Monoclinic Zn3Tl3AlGa2O12 from first principles

This crystal was built from ZnTlGaO4 (R3m; itself made from InGaZnO4 by substitution) by replacing 33.3% of the Ga by Al in an ordered pattern.

How was it computed?
The geometry is from PBE (Quantum ESPRESSO, 50 Ry cutoff) under symmetry constraints. Single-point runs followed with the hybrid HSE06@PBE (GPAW) and RPBE+U (VASP; U = 5 eV on Zn d).

Computing times, on virtual CPUs of a shared server
Method | k-points | One run
PBE (Quantum ESPRESSO) | 4×4×2 | 4.2 min on 8 CPUs
RPBE+U (VASP) | 4×4×2 | not given
rSCAN (VASP) | 4×4×2 | not given
HSE06@PBE (GPAW) | 2×2×1 | not given
One run is the wall time to compute the 21-atom cell from scratch, at fixed geometry with those k-points, plus any analysis of its bands, orbitals and charges, which differs between methods.

Spin-orbit coupling is left out of the properties listed below, though the crystal holds Tl.

Where are the atoms?
data_Zn3Tl3AlGa2O12
_symmetry_space_group_name_H-M 'Cm'
_symmetry_Int_Tables_number 8
_cell_length_a 5.9
_cell_length_b 10.219
_cell_length_c 8.974
_cell_angle_alpha 90
_cell_angle_beta 102.66
_cell_angle_gamma 90
loop_
_atom_site_label
_atom_site_fract_x
_atom_site_fract_y
_atom_site_fract_z
O1 0.374 0.3331 0.124
O2 0.3761 0 0.1239
O3 0.9513 0 0.8527
O4 0.4519 0.1669 0.8564
O5 0.0372 0.1604 0.6305
O6 0.5562 0 0.6309
O7 0.8049 0 0.4147
O8 0.3035 0.1666 0.4106
Zn1 0.4492 0.3349 0.3526
Zn2 0.4541 0 0.3524
Al1 0.8782 0 0.6345
Ga1 0.3782 0.1667 0.6347
Tl1 0.163 0.1657 0.9916
Tl2 0.6653 0 0.9904

What does the calculation predict?
Band gap (eV): PBE gives 0.53, HSE06@PBE gives 2.03, RPBE+U gives 0.78
Formation energy (eV/atom): PBE gives −1.393
Volume per atom (Å³): PBE gives 12.57
Harmonic-mean electron mass (m_e): PBE gives 0.147, RPBE+U gives 0.175

In PBE the gap is direct in this ordered cell; the valence edge is mainly O p.

What is known of its stability?
At 0 K, the machine-learned potential MACE-MPA-0+D3(BJ) finds no imaginary vibration at the zone centre.